Computed properties of CuGaSn (I4mm)

This crystal was derived from CuInSn (Fmm2; itself made from In by substitution) by replacing In by Ga.

Method
The geometry is from PBEsol (GPAW, 550 eV cutoff) under symmetry constraints. Values from the machine-learned potential PET-OMat-S follow a separate relaxation.

Computing times, on virtual CPUs of a shared server
Method | k-points | One run
PBEsol (GPAW) | 12×12×12 | 3.8 min on 2 CPUs
r2SCAN+D3(BJ) (GPAW) | 12×12×12 | 13 min on 2 CPUs
PET-OMat-S | n/a | under 1 s on 1 CPU
One run is the wall time to compute the 3-atom cell from scratch, at fixed geometry with those k-points, plus any analysis of its bands, orbitals and charges, which differs between methods.

A machine-learned potential finds that this structure, once disturbed, distorts and gains at least 70 meV per atom. The density of states is a broadened average over interpolated bands, and can be 20% or more from the value at the Fermi level itself. The Fermi velocity is from interpolated bands, which at times puts it 10 to 20% too low.

Structure
The crystal is tetragonal (I4mm). Its primitive cell in extended XYZ format, in Å:
3
Lattice="2.1546 2.1546 0 -2.1546 2.1546 0 2.1546 0 5.7925" pbc="T T T"
Cu 2.155 2.155 3.713
Ga 0 2.155 2.241
Sn 0 2.155 5.631

Properties
Formation energy (eV/atom): PBEsol gives 0.065, PET-OMat-S gives 0.085
Volume per atom (Å³): PBEsol gives 17.93, PET-OMat-S gives 18.90
Density of states at E_F (states/eV per atom): PBEsol gives 0.39
Mean Fermi velocity (10⁵ m/s): PBEsol gives 11.4

It has no band gap in PBEsol.

Stability
At 0 K, PET-OMat-S finds it unstable against strain. In PBEsol it is unstable against its elements.